Relaxed structures: Cd4SnSe5

One point defect at a time was put into Cd4SnSe5: Sn-on-Se antisite (site 1 of 3); Se vacancy (site 3 of 3); Cd vacancy (site 1 of 2). The perfect cell has 30 atoms. Its lattice was held, and the atoms relaxed.

Cd4SnSe5 (C2/m), relaxed in r2SCAN:
{"group": "C2/m", "cell": {"a": 7.047, "b": 4.068, "c": 16.746, "beta": 98.06}, "sites": [["Cd", "4i", 0.0974, 0.5, 0.7925], ["Cd", "4i", 0.1991, 0, 0.5975], ["Se", "2d", 0, 0.5, 0.5], ["Se", "4i", 0.1012, 0, 0.3032], ["Se", "4i", 0.203, 0.5, 0.1088], ["Sn", "2a", 0, 0, 0]]}

Cd4SnSe5 (C2/m), relaxed in PBEsol:
{"group": "C2/m", "cell": {"a": 6.973, "b": 4.026, "c": 16.546, "beta": 98.08}, "sites": [["Cd", "4i", 0.0972, 0.5, 0.7918], ["Cd", "4i", 0.199, 0, 0.5971], ["Se", "2d", 0, 0.5, 0.5], ["Se", "4i", 0.101, 0, 0.3023], ["Se", "4i", 0.2026, 0.5, 0.1079], ["Sn", "2a", 0, 0, 0]]}

A neutral Sn-on-Se antisite (site 1 of 3) in Cd4SnSe5 (C2/m), 30-atom cell, relaxed in r2SCAN:
30
Lattice="6.1025 -3.5233 0 6.1025 3.5233 0 -2.0342 1.1744 16.5806" pbc="T T T"
Sn 4.046 -0.011 -0.002
Sn 8.135 0.025 -0.002
Se 4.116 -2.376 1.789
Se 6.035 1.13 1.784
Se 2.039 1.255 1.784
Cd 2.04 -1.178 3.431
Cd 6.101 -1.172 3.462
Cd 4.066 2.349 3.462
Se 0.01 -0.006 4.992
Se 4.066 -0.002 5.033
Se 8.137 0.003 5.033
Cd 4.076 -2.353 6.664
Cd 2.029 1.171 6.666
Cd 6.103 1.181 6.666
Se 2.014 -1.163 8.279
Se 6.101 -1.197 8.273
Se 4.087 2.361 8.273
Cd 0 0 9.88
Cd 4.069 -0.001 9.877
Cd 8.138 0 9.877
Se 4.031 -2.327 11.533
Se 6.103 1.126 11.527
Se 2.076 1.198 11.527
Cd 2.078 -1.2 13.095
Cd 6.106 -1.121 13.097
Cd 4.024 2.319 13.097
Sn 0.001 0 14.728
Se 4.067 0.001 15.009
Se 8.135 0.001 15.009
Sn -2.013 1.162 16.577

A neutral Sn-on-Se antisite (site 1 of 3) in Cd4SnSe5 (C2/m), 30-atom cell, relaxed in PBEsol:
30
Lattice="6.0387 -3.4865 0 6.0387 3.4865 0 -2.0129 1.1622 16.3821" pbc="T T T"
Sn 0.025 -0.014 0.009
Sn 4 -0.013 0.006
Sn 8.05 0.029 0.006
Se 4.079 -2.355 1.76
Se 5.972 1.12 1.758
Se 2.016 1.241 1.758
Cd 2.018 -1.165 3.402
Cd 6.038 -1.16 3.438
Cd 4.024 2.324 3.438
Se 0.009 -0.005 4.934
Se 4.022 -0.003 4.965
Se 8.053 0.005 4.965
Cd 4.032 -2.328 6.593
Cd 2.008 1.159 6.594
Cd 6.039 1.168 6.594
Se 1.997 -1.153 8.181
Se 6.037 -1.179 8.176
Se 4.04 2.334 8.176
Cd 0 0 9.751
Cd 4.026 -0.001 9.76
Cd 8.053 0 9.76
Se 4.007 -2.314 11.401
Se 6.038 1.136 11.396
Se 2.035 1.175 11.396
Cd 2.082 -1.202 12.934
Cd 6.042 -1.08 12.936
Cd 3.956 2.28 12.936
Sn 0.001 0 14.524
Se 4.025 0 14.805
Se 8.051 0.001 14.805

A neutral Se vacancy (site 3 of 3) in Cd4SnSe5 (C2/m), 30-atom cell, relaxed in r2SCAN:
29
Lattice="6.1025 -3.5233 0 6.1025 3.5233 0 -2.0342 1.1744 16.5806" pbc="T T T"
Sn 8.139 -0.001 0
Sn 0 0.001 0.053
Sn 4.067 0 0.053
Se 4.123 -2.321 1.786
Se 2.037 1.113 1.786
Se 6.049 1.205 1.795
Cd 2.029 -1.167 3.477
Cd 6.093 -1.174 3.477
Cd 4.077 2.344 3.479
Se 8.142 -0.003 4.992
Se -0.002 0.013 5.052
Se 4.056 -0.005 5.052
Cd 6.104 1.174 6.633
Cd 2.033 1.178 6.674
Cd 10.167 1.174 6.674
Se 6.113 -1.096 8.326
Se 4.13 2.313 8.323
Se 8.074 2.3 8.326
Cd 3.966 -0.059 9.82
Cd 8.244 -0.062 9.821
Cd 0 0.118 9.82
Se 2.028 1.185 11.545
Se 10.159 1.174 11.545
Cd 6.103 -1.313 13.231
Cd 2.155 -1.106 13.231
Cd 3.951 2.416 13.229
Se 4.18 0.058 14.687
Se 8.031 0.061 14.696
Se 6.108 3.397 14.687

A neutral Se vacancy (site 3 of 3) in Cd4SnSe5 (C2/m), 30-atom cell, relaxed in PBEsol:
29
Lattice="6.0387 -3.4865 0 6.0387 3.4865 0 -2.0129 1.1622 16.3821" pbc="T T T"
Sn 0 0.002 0.015
Sn 4.024 -0.001 0.015
Sn 8.054 -0.001 0.06
Se 4.071 -2.3 1.77
Se 2.014 1.111 1.77
Se 5.994 1.188 1.779
Cd 6.036 -1.157 3.427
Cd 4.031 2.321 3.429
Cd 8.046 2.324 3.427
Se 8.061 -0.005 4.942
Se -0.001 0.016 4.984
Se 4.012 -0.007 4.984
Cd 6.038 1.163 6.538
Cd 2.013 1.163 6.595
Cd 10.064 1.162 6.595
Se 6.048 -1.077 8.226
Se 4.094 2.285 8.224
Se 7.982 2.274 8.226
Cd 3.928 -0.057 9.701
Cd 8.153 -0.059 9.705
Cd 0.001 0.114 9.701
Se 2.01 1.168 11.412
Se 10.058 1.161 11.412
Cd 6.038 -1.293 13.069
Cd 2.126 -1.097 13.069
Cd 3.915 2.388 13.07
Se 4.131 0.057 14.529
Se 7.947 0.06 14.53
Se 6.042 3.367 14.529

A neutral Cd vacancy (site 1 of 2) in Cd4SnSe5 (C2/m), 30-atom cell, relaxed in r2SCAN:
29
Lattice="6.1025 -3.5233 0 6.1025 3.5233 0 -2.0342 1.1744 16.5806" pbc="T T T"
Sn 0.01 0.006 0.057
Sn 4.068 -0.012 0.057
Sn 8.128 0.005 0.057
Se 4.068 -2.283 1.669
Se 1.977 1.142 1.669
Se 6.161 1.141 1.67
Cd 2.033 -1.173 3.536
Cd 6.101 -1.174 3.536
Se 4.067 -0.11 5.046
Se 0.095 0.056 5.046
Se 8.041 0.055 5.04
Cd 2.036 1.178 6.572
Cd 6.103 1.174 6.573
Cd 10.169 1.172 6.572
Se 4.065 2.351 8.204
Se 6.104 -1.171 8.376
Se 8.135 2.346 8.376
Cd -0.001 0 9.854
Cd 4.068 0.001 9.854
Cd 8.138 -0.001 9.856
Se 2.057 1.173 11.608
Se 6.072 1.192 11.609
Se 10.184 1.156 11.608
Cd 6.112 -1.17 13.121
Cd 8.137 2.338 13.121
Cd 4.061 2.353 13.148
Se 8.131 0.003 14.799
Se 0.005 0.002 14.876
Se 4.069 -0.006 14.876

A neutral Cd vacancy (site 1 of 2) in Cd4SnSe5 (C2/m), 30-atom cell, relaxed in PBEsol:
29
Lattice="6.0387 -3.4865 0 6.0387 3.4865 0 -2.0129 1.1622 16.3821" pbc="T T T"
Sn 0.01 0.006 0.052
Sn 4.026 -0.012 0.052
Sn 8.043 0.005 0.052
Se 4.025 -2.276 1.668
Se 1.971 1.139 1.668
Se 6.081 1.138 1.669
Cd 2.011 -1.161 3.475
Cd 6.037 -1.161 3.475
Se 4.024 -0.102 4.978
Se 0.088 0.053 4.978
Se 7.963 0.051 4.971
Cd 4.024 -2.318 6.498
Cd 2.007 1.161 6.498
Cd 6.045 1.158 6.497
Se 4.022 2.327 8.09
Se 6.038 -1.158 8.272
Se 8.048 2.323 8.272
Cd 4.025 0.007 9.741
Cd 8.057 -0.003 9.747
Cd 6.032 3.484 9.741
Se 10.076 1.14 11.469
Se 2.038 1.163 11.469
Se 6.013 1.177 11.471
Cd 6.047 -1.159 12.97
Cd 4.021 2.327 12.997
Cd 8.053 2.316 12.97
Se 8.048 0.002 14.637
Se 0.006 0.002 14.686
Se 4.027 -0.006 14.686
